Relaxed structures from a DFT study of C on Mg's site in MgO (Fm-3m)

They can include metastable forms and reference structures, such as a clean host or a free molecule. Learned potentials proposed many of the starting structures, and made any amorphous part.

A periodic cell (CMg38O39, charge +2), relaxed in DD-RSH-CAM:
78
Lattice="-6.306 4.204 6.306 -6.306 -6.306 4.204 6.306 4.204 6.306" pbc="T T T"
O -0.105 0.104 1.657
O -2.093 -2.075 2.082
Mg -2.261 -0.032 2.241
Mg -4.083 -4.285 4.2
O -4.24 -2.148 4.189
Mg -2.089 -2.121 4.188
Mg -4.232 0.028 4.239
O -2.077 -0.001 4.193
O -4.196 2.097 4.196
Mg -2.124 2.12 4.228
O 0.01 2.07 4.198
Mg 2.144 2.102 4.217
Mg 0.011 0.003 4.353
O -4.225 -4.218 6.285
O -6.293 -2.115 6.26
Mg -4.171 -2.114 6.276
O -2.103 -2.108 6.256
Mg -6.285 -0.03 6.297
O -4.181 -0.038 6.301
Mg -2.123 0.005 6.3
O 0.016 0.01 6.304
O -6.303 1.945 6.314
O -2.072 2.068 6.309
Mg -0.005 2.081 6.327
O 2.15 2.129 6.314
Mg -4.254 2.16 6.306
O -4.041 4.204 6.307
Mg -2.066 4.173 6.284
O -0.024 4.171 6.301
Mg 1.937 4.183 6.296
Mg -6.27 -4.064 6.446
Mg -2.022 -2.106 8.29
Mg 0.001 -0.091 8.312
Mg -6.306 1.989 8.326
Mg -4.082 4.21 8.326
O -8.377 -2.123 8.375
Mg -6.313 -2.094 8.416
O -4.159 -2.12 8.444
Mg -8.409 -0.046 8.404
O -6.298 -0.049 8.41
Mg -4.201 -0.026 8.374
O -2.091 -0.025 8.444
O 0.004 2.04 8.446
O -4.221 2.123 8.399
Mg -2.084 2.099 8.377
Mg 2.087 2.058 8.411
O -2.06 4.208 8.424
Mg -0.007 4.237 8.415
O 2.094 4.199 8.372
O -6.303 2.157 10.432
O -8.366 0.011 10.491
Mg -6.313 0.005 10.492
O -4.21 -0.041 10.489
Mg -2.26 0.151 10.477
O -2.068 2.105 10.491
Mg -4.238 2.152 10.468
Mg 0.013 2.264 10.482
O -4.234 4.221 10.451
Mg -2.092 4.224 10.497
O 0.01 4.227 10.489
O -2.091 6.337 10.535
O -1.657 -2.003 10.611
O -0.103 -0.449 10.605
Mg 0.009 6.368 10.574
C -0.565 -1.539 11.072
Mg -8.362 0 12.6
O -6.297 -0.004 12.564
Mg -4.237 0.024 12.618
O -2.075 -0.037 12.57
Mg -6.28 2.072 12.572
O -4.189 2.097 12.551
Mg -2.129 2.106 12.613
Mg -4.185 4.181 12.619
O -2.121 4.168 12.602
Mg -2.023 6.194 12.618
O -6.303 2.097 14.553
O -4.222 4.182 14.737
Mg -4.257 2.087 14.77

A periodic cell (CMg38O39, charge +1, net moment 1 μB), relaxed in DD-RSH-CAM:
78
Lattice="-6.306 4.204 6.306 -6.306 -6.306 4.204 6.306 4.204 6.306" pbc="T T T"
O -0.124 0.121 1.738
O -2.097 -2.09 2.085
Mg -2.202 0.005 2.187
Mg -4.128 -4.289 4.202
O -4.24 -2.148 4.189
Mg -2.095 -2.116 4.182
Mg -4.221 0.02 4.227
O -2.085 -0.002 4.186
O -4.209 2.101 4.205
Mg -2.127 2.121 4.223
O 0.007 2.079 4.192
Mg 2.132 2.102 4.207
Mg 0.004 0.01 4.318
O -4.212 -4.214 6.29
O -6.296 -2.122 6.272
Mg -4.176 -2.12 6.282
O -2.105 -2.108 6.261
Mg -6.288 -0.039 6.299
O -4.18 -0.041 6.3
Mg -2.119 0.001 6.3
O 0.014 0.014 6.297
O -6.302 1.923 6.308
O -2.07 2.07 6.31
Mg 0 2.081 6.324
O 2.145 2.128 6.312
Mg -4.257 2.161 6.304
O -4.024 4.202 6.305
Mg -2.06 4.181 6.289
O -0.011 4.173 6.304
Mg 1.973 4.193 6.303
Mg -6.308 -4.119 6.392
Mg -2.015 -2.103 8.336
Mg -6.308 2.034 8.318
Mg -4.126 4.212 8.32
O -8.377 -2.114 8.384
Mg -6.307 -2.103 8.409
O -4.158 -2.119 8.443
Mg -0.001 -0.092 8.351
Mg -8.405 -0.037 8.404
O -6.294 -0.043 8.412
Mg -4.195 -0.022 8.382
O -2.091 -0.019 8.429
O 0.005 2.046 8.444
O -4.218 2.12 8.395
Mg -2.089 2.095 8.387
Mg 2.094 2.068 8.411
O -2.064 4.206 8.425
Mg -0.003 4.229 8.417
O 2.103 4.198 8.382
O -6.301 2.153 10.436
O -8.371 0.015 10.492
Mg -6.308 0.006 10.486
O -4.202 -0.029 10.492
Mg -2.2 0.091 10.512
Mg -4.222 2.137 10.471
O -2.076 2.096 10.495
Mg 0.005 2.224 10.493
O -4.233 4.218 10.453
Mg -2.095 4.217 10.498
O 0.01 4.209 10.488
O -2.092 6.33 10.529
O -1.743 -1.984 10.631
O -0.125 -0.366 10.628
Mg 0.006 6.369 10.574
C -0.436 -1.671 10.942
Mg -8.369 0.001 12.598
O -6.296 -0.008 12.562
Mg -4.228 0.025 12.62
O -2.119 0.008 12.619
Mg -6.287 2.08 12.564
O -4.197 2.104 12.556
Mg -2.134 2.104 12.619
Mg -4.19 4.185 12.616
O -2.124 4.174 12.601
Mg -2.018 6.237 12.617
O -6.302 2.097 14.532
O -4.22 4.185 14.732
Mg -4.262 2.093 14.775

A periodic cell (CMg38O39), relaxed in DD-RSH-CAM:
78
Lattice="-6.306 4.204 6.306 -6.306 -6.306 4.204 6.306 4.204 6.306" pbc="T T T"
C -0.006 -0.013 0.483
O -0.005 -0.009 1.676
O -2.089 -2.085 2.091
Mg -2.291 -0.001 2.069
O -2.059 0.008 4.138
O 0.001 2.059 4.133
Mg -4.223 -4.231 4.209
O -4.189 -2.077 4.195
Mg -2.107 -2.097 4.177
Mg -4.223 0.016 4.218
O -4.206 2.107 4.207
Mg -2.105 2.102 4.19
Mg 2.106 2.102 4.189
Mg 0.002 0.008 4.35
O -4.215 -4.227 6.295
Mg -6.305 -4.025 6.265
O -6.305 -2.053 6.311
Mg -4.165 -2.092 6.296
O -2.103 -2.098 6.268
Mg -6.305 -0.03 6.294
O -4.173 -0.011 6.305
Mg -2.1 -0.009 6.325
O 0.001 0.009 6.313
O -6.306 1.949 6.346
Mg -4.218 2.124 6.309
O -2.074 2.074 6.302
Mg 0.001 2.089 6.331
O 2.077 2.074 6.301
O -4.033 4.199 6.339
O 0.002 4.183 6.284
O 4.04 4.199 6.342
O -8.395 -2.116 8.386
Mg -6.304 -2.109 8.397
O -4.213 -2.116 8.387
O -6.305 -0.055 8.423
Mg -8.433 -0.03 8.406
Mg -4.178 -0.029 8.406
O -2.096 -0.014 8.425
Mg -6.304 1.922 8.374
O -4.213 2.121 8.395
Mg -2.068 2.078 8.411
O 0.002 2.106 8.4
Mg 2.073 2.078 8.41
Mg -4.014 4.204 8.371
O -2.044 4.209 8.422
Mg 0 4.22 8.42
O 2.044 4.209 8.422
Mg -2.033 -2.111 8.464
Mg 0 -0.079 8.475
O -6.306 2.155 10.438
O -4.243 4.212 10.443
Mg -8.358 -2.113 10.485
Mg -4.25 -2.113 10.485
O -8.382 0.012 10.495
Mg -6.304 -0.015 10.507
O -4.225 0.011 10.494
Mg -2.08 -0.025 10.515
O 0.001 0.16 10.546
Mg -4.198 2.107 10.482
O -2.117 2.127 10.501
Mg 0 2.143 10.484
Mg -2.078 4.22 10.523
O 0.002 4.207 10.513
O -2.099 6.311 10.514
Mg 0 6.369 10.568
Mg -8.375 0.028 12.601
O -6.305 -0.001 12.572
Mg -4.235 0.028 12.601
O -2.089 -0.022 12.601
Mg -6.304 2.095 12.585
O -4.2 2.107 12.573
Mg -2.139 2.113 12.603
Mg -4.204 4.195 12.631
O -2.131 4.192 12.611
Mg -2.087 6.326 12.616
O -6.305 2.093 14.535
O -4.209 4.19 14.732
Mg -4.27 2.093 14.77

A periodic cell (CMg38O39, charge -1, net moment 1 μB), relaxed in DD-RSH-CAM:
78
Lattice="-6.306 4.204 6.306 -6.306 -6.306 4.204 6.306 4.204 6.306" pbc="T T T"
Mg -2.082 -0.02 2.038
O -2.115 -2.109 2.092
O -0.021 -0.056 2.289
Mg -4.276 -4.295 4.207
O -4.218 -2.101 4.214
Mg -2.152 -2.108 4.224
Mg -4.216 -0.002 4.221
O -2.142 -0.013 4.237
O -4.232 2.094 4.229
Mg -2.1 2.078 4.196
O -0.022 2.084 4.222
Mg 2.056 2.078 4.198
Mg -0.022 -0.003 4.257
Mg -6.326 -4.309 6.236
O -4.227 -4.238 6.309
O -6.327 -2.12 6.312
Mg -4.223 -2.136 6.313
O -2.15 -2.126 6.307
Mg -6.323 -0.116 6.321
O -4.228 0.001 6.324
Mg -2.113 -0.035 6.333
O -0.019 -0.023 6.318
O -6.301 1.96 6.316
Mg -4.091 2.149 6.317
O -2.073 2.062 6.323
Mg -0.02 2.055 6.332
O 2.033 2.062 6.324
C -6.342 3.242 6.318
O -3.953 4.208 6.314
O -0.024 4.195 6.305
Mg -4.268 4.181 8.345
O -8.387 -2.121 8.383
Mg -6.328 -2.148 8.39
O -4.268 -2.123 8.385
Mg -8.434 -0.015 8.414
O -6.329 0.014 8.403
Mg -4.223 -0.016 8.416
O -2.124 -0.021 8.424
O -4.229 2.093 8.4
Mg -2.098 2.09 8.44
O -0.021 2.105 8.417
Mg 2.057 2.09 8.439
O -2.088 4.196 8.445
Mg -0.022 4.182 8.428
O 2.042 4.196 8.448
Mg -2.085 -2.122 8.49
Mg -0.023 -0.098 8.488
Mg -6.325 2.107 8.575
Mg -0.019 6.31 10.365
Mg -8.347 -2.093 10.511
Mg -4.315 -2.093 10.514
O -2.408 -2.089 10.518
Mg -2.074 -0.089 10.514
O -8.394 0.023 10.506
Mg -6.329 -0.001 10.521
O -4.264 0.023 10.508
O -0.021 0.115 10.516
Mg -4.194 2.095 10.53
O -2.126 2.104 10.521
Mg -0.019 2.086 10.518
O -4.209 4.191 10.542
Mg -2.135 4.204 10.526
O -0.023 4.22 10.549
O -2.114 6.3 10.538
O -6.326 2.08 10.562
Mg -8.448 -0.016 12.597
O -6.326 -0.038 12.582
Mg -4.202 -0.016 12.598
O -2.117 -0.032 12.614
Mg -6.327 2.092 12.59
O -4.198 2.08 12.612
Mg -2.125 2.068 12.618
Mg -4.23 4.171 12.637
O -2.111 4.21 12.627
Mg -2.256 6.362 12.623
O -6.326 2.046 14.552
O -4.228 4.183 14.729
Mg -4.262 2.08 14.793

A periodic cell (CMg38O39, charge -2, net moment 2 μB), relaxed in DD-RSH-CAM:
78
Lattice="-6.306 4.204 6.306 -6.306 -6.306 4.204 6.306 4.204 6.306" pbc="T T T"
C -0.245 -0.219 1.527
Mg -2.272 -0.035 1.982
O -2.199 -2.196 2.065
O 0.439 0.404 2.464
Mg -2.108 -2.096 4.141
Mg -4.25 -4.261 4.191
O -4.191 -2.075 4.164
Mg -4.211 0.007 4.193
O -2.096 0.01 4.152
O -4.208 2.101 4.181
Mg -2.098 2.098 4.174
Mg 2.107 2.101 4.181
O -0.008 2.166 4.245
Mg 0.013 0.016 4.294
Mg -6.295 -4.075 6.22
O -6.309 1.848 6.221
O -4.109 -4.126 6.264
O -6.309 -2.083 6.282
Mg -4.158 -2.09 6.267
O -2.085 -2.083 6.255
Mg -6.309 -0.071 6.256
O -4.172 -0.025 6.282
Mg -2.106 -0.002 6.289
O -0.002 0.002 6.289
O -2.086 2.077 6.29
Mg -0.004 2.095 6.301
O 2.063 2.081 6.288
Mg -4.29 2.171 6.293
O -4.236 -2.102 8.345
Mg -6.344 1.949 8.285
Mg -4.042 4.216 8.33
O -8.399 -2.116 8.364
Mg -6.311 -2.106 8.377
Mg -2.051 -2.11 8.438
Mg -8.446 -0.039 8.378
O -6.31 -0.045 8.396
Mg -4.186 -0.022 8.384
O -2.093 -0.013 8.391
O -4.189 2.093 8.373
Mg -2.082 2.074 8.388
O -0.005 2.107 8.363
Mg 2.066 2.058 8.377
O -2.053 4.206 8.401
Mg -0.003 4.213 8.396
O 2.048 4.211 8.396
Mg -0.001 -0.083 8.457
Mg -4.283 -2.107 10.447
O -2.363 -2.11 10.421
O -10.319 -2.096 10.492
Mg -8.364 -2.107 10.465
O -6.316 -2.09 10.493
Mg -2.03 -0.099 10.496
O -8.375 0.014 10.473
Mg -6.309 0.014 10.484
O -4.243 0.023 10.475
O 0.015 0.176 10.487
O -6.308 2.124 10.452
Mg -4.199 2.109 10.462
O -2.116 2.104 10.476
Mg -0.003 2.131 10.451
Mg -2.087 4.209 10.518
O 0.001 4.174 10.458
O -2.091 6.313 10.49
Mg -0.003 6.356 10.545
O -4.126 4.206 10.556
Mg -8.377 0.037 12.578
O -6.306 -0.004 12.572
Mg -4.227 0.022 12.575
O -2.118 0.007 12.58
Mg -6.304 2.102 12.575
O -4.206 2.092 12.57
Mg -2.136 2.096 12.577
Mg -4.183 4.203 12.603
O -2.114 4.158 12.602
Mg -2.028 6.385 12.599
O -6.309 2.091 14.553
O -4.231 4.165 14.702
Mg -4.27 2.086 14.761

A periodic cell (CMg38O39, charge -3, net moment 1 μB), relaxed in DD-RSH-CAM:
78
Lattice="-6.306 4.204 6.306 -6.306 -6.306 4.204 6.306 4.204 6.306" pbc="T T T"
C -0.19 -0.173 1.94
Mg -2.224 -0.01 1.967
O -2.191 -2.185 2.05
O 0.716 0.705 2.549
Mg 2.025 2.023 4.035
O -4.197 -2.058 4.142
Mg -2.097 -2.089 4.14
Mg -4.251 -4.261 4.227
Mg -4.211 0.003 4.185
O -2.15 0.016 4.222
Mg -0.028 -0.019 4.203
O -4.221 2.096 4.187
Mg -2.112 2.103 4.192
O -0.081 2.21 4.305
Mg -6.468 -4.111 6.139
O -3.978 -4.009 6.205
O -6.316 1.857 6.219
O -6.334 -2.094 6.27
Mg -4.157 -2.084 6.257
O -2.06 -2.054 6.26
Mg -6.317 -0.066 6.262
O -4.193 -0.031 6.283
Mg -2.098 -0.003 6.284
O 0.001 0.005 6.269
Mg -4.286 2.135 6.277
O -2.099 2.077 6.304
Mg -0.006 2.083 6.289
O 2.058 2.073 6.285
O -4.246 -2.101 8.34
Mg -6.32 1.995 8.273
Mg -4.076 4.064 8.251
O -8.411 -2.096 8.368
Mg -6.317 -2.108 8.37
Mg -2.064 -2.132 8.421
Mg -0.002 -0.092 8.446
Mg -8.441 -0.023 8.382
O -6.305 -0.037 8.389
Mg -4.19 -0.031 8.378
O -2.089 -0.031 8.384
O -4.121 2.025 8.372
Mg -2.067 2.055 8.386
O -0.001 2.107 8.355
Mg 2.078 2.069 8.374
O -2.063 4.184 8.388
Mg -0.003 4.209 8.388
O 2.058 4.213 8.389
Mg -4.274 -2.139 10.429
O -2.351 -2.117 10.414
Mg -0.001 2.127 10.448
O -10.314 -2.117 10.468
Mg -8.361 -2.105 10.461
O -6.313 -2.082 10.502
Mg -2.067 -0.098 10.468
O -8.353 0.012 10.451
Mg -6.302 0.011 10.479
O -4.236 0.01 10.472
O -0.007 0.176 10.459
O -6.295 2.07 10.526
Mg -4.194 2.102 10.478
O -2.103 2.097 10.473
Mg -2.099 4.205 10.506
O -0.006 4.167 10.455
O -2.09 6.295 10.479
Mg -0.014 6.35 10.543
O -4.09 4.137 10.613
Mg -8.359 0.04 12.568
O -6.303 -0.021 12.581
Mg -4.232 0.02 12.579
O -2.191 0.075 12.576
Mg -6.304 2.11 12.577
O -4.217 2.09 12.595
Mg -2.162 2.116 12.581
Mg -4.198 4.205 12.598
O -2.107 4.163 12.611
Mg -2.06 6.365 12.576
O -6.307 2.083 14.548
O -4.236 4.172 14.705
Mg -4.269 2.091 14.755

A periodic cell (CMg38O39, charge -4), relaxed in DD-RSH-CAM:
78
Lattice="-6.306 4.204 6.306 -6.306 -6.306 4.204 6.306 4.204 6.306" pbc="T T T"
O -2.066 -2.102 2.124
Mg -2.036 -0.006 2.094
O 0.001 -0.008 2.263
Mg -4.267 -4.31 4.218
O -4.233 -2.08 4.166
Mg -2.115 -2.137 4.184
O -2.077 -0.031 4.22
Mg 0.026 -0.012 4.214
Mg 2.096 2.074 4.226
O 0.013 2.155 4.179
Mg -4.142 -0.025 4.269
O -4.104 2.01 4.26
Mg -2.064 2.047 4.264
O -2.319 -2.284 6.071
O 0.17 0.191 6.105
Mg -6.304 -4.27 6.277
O -4.242 -4.262 6.311
O -6.295 -2.074 6.35
Mg -4.212 -2.141 6.297
Mg -4.22 2.124 6.34
O -2.045 2.074 6.345
Mg 0.027 2.091 6.324
O 2.129 2.123 6.339
Mg -2.042 4.179 6.335
O 0.015 4.171 6.317
Mg -6.28 -0.048 6.357
O -4.171 -0.048 6.355
O -6.277 1.874 6.39
O -3.971 4.166 6.372
Mg 2.065 4.202 6.357
O 3.991 4.205 6.425
Mg -1.95 -0.183 6.466
O -0.813 -1.338 7.572
O -8.375 -2.126 8.408
Mg -6.289 -2.125 8.411
O -4.207 -2.127 8.434
Mg -8.389 -0.01 8.425
Mg -4.205 0 8.445
O -4.232 2.134 8.435
Mg -2.101 2.117 8.44
O 0.013 2.117 8.424
Mg 2.114 2.112 8.425
Mg -6.285 2.159 8.379
Mg -4.256 4.192 8.369
O -2.05 4.197 8.45
O -6.29 -0.05 8.459
Mg 0.014 4.197 8.455
O 2.084 4.199 8.471
Mg 0.064 -0.041 8.621
O -2.28 0.191 8.607
Mg -2.071 -2.192 8.655
O -8.368 -0.052 10.472
Mg -6.3 -0.014 10.515
O -6.279 2.062 10.533
Mg -4.168 2.095 10.511
Mg 0.006 2.157 10.534
O -4.157 4.192 10.494
Mg -2.113 4.207 10.543
O 0.008 4.202 10.542
O -2.172 6.235 10.547
Mg -2.042 -0.055 10.55
O -4.25 -0.001 10.568
O 0.001 0.228 10.609
O -2.091 2.166 10.56
Mg 0.015 6.291 10.637
O -6.301 -0.088 12.558
Mg -8.421 -0.008 12.613
O -2.092 -0.012 12.641
Mg -6.161 1.96 12.602
O -4.117 2.08 12.555
Mg -2.089 2.089 12.627
Mg -4.192 4.217 12.633
Mg -4.189 -0.024 12.665
O -2.098 4.184 12.655
Mg -2.008 6.367 12.653
O -4.12 4.277 14.741
Mg -4.18 2.084 14.825
C -6.239 2.042 14.855

A periodic cell (CMg38O39, charge +1, atomic moments summing to 0.7 μB), relaxed in r2SCAN:
78
Lattice="-6.306 4.204 6.306 -6.306 -6.306 4.204 6.306 4.204 6.306" pbc="T T T"
C -0.415 -0.412 0.41
O -0.105 -0.101 1.752
O -2.106 -2.098 2.099
Mg -2.195 0.001 2.189
O 0.006 2.067 4.149
Mg -4.26 -4.26 4.194
O -4.197 -2.051 4.205
Mg -2.131 -2.11 4.209
Mg -4.219 0.034 4.231
O -2.076 0.011 4.198
O -4.215 2.11 4.216
Mg -2.093 2.125 4.2
Mg 2.098 2.102 4.171
Mg 0.003 0.015 4.319
Mg -6.303 -4.159 6.218
O -4.217 -4.219 6.294
O -6.293 -2.097 6.318
Mg -4.191 -2.107 6.29
O -2.119 -2.09 6.279
Mg -6.304 -0.106 6.313
Mg -2.096 0.011 6.322
O 0.008 0.02 6.315
O -4.236 0.056 6.317
O -2.071 2.089 6.305
Mg -0.005 2.095 6.328
O 2.102 2.13 6.298
Mg -4.141 2.186 6.307
O -6.412 2.449 6.409
O 4.547 4.101 6.406
Mg -4.141 4.208 8.325
O -8.383 -2.105 8.379
Mg -6.306 -2.119 8.389
O -4.159 -2.105 8.436
Mg -2.021 -2.101 8.351
Mg -8.432 -0.021 8.426
O -6.297 0.009 8.385
Mg -4.173 -0.001 8.405
O -2.096 -0.014 8.429
O -4.22 2.115 8.398
Mg -2.069 2.113 8.407
O 0.01 2.146 8.402
Mg 2.078 2.091 8.431
O -2.07 4.219 8.419
Mg -0.004 4.225 8.413
O 2.104 4.217 8.38
Mg 0.009 -0.058 8.47
Mg -6.304 2.019 8.49
O -10.346 -2.1 10.507
Mg -8.37 -2.086 10.491
O -6.315 -2.1 10.481
Mg -4.32 -2.098 10.501
O -8.383 0.024 10.498
Mg -6.307 -0.001 10.509
O -4.158 -0.033 10.496
Mg -2.018 0.06 10.506
O 0.004 0.165 10.506
O -6.297 2.136 10.491
Mg -4.176 2.12 10.496
O -2.104 2.144 10.507
Mg 0.016 2.146 10.492
O -4.241 4.216 10.464
Mg -2.101 4.222 10.494
O -2.098 6.322 10.529
Mg 0.001 6.392 10.453
O 0.003 4.277 10.559
Mg -8.406 0.006 12.583
O -6.294 -0.002 12.572
Mg -4.197 0.027 12.599
O -2.092 -0.028 12.595
Mg -6.291 2.111 12.578
O -4.183 2.108 12.577
Mg -2.113 2.103 12.613
Mg -4.22 4.184 12.63
O -2.082 4.221 12.609
Mg -2.198 6.224 12.613
O -6.303 2.102 14.553
O -4.202 4.211 14.709
Mg -4.257 2.11 14.769
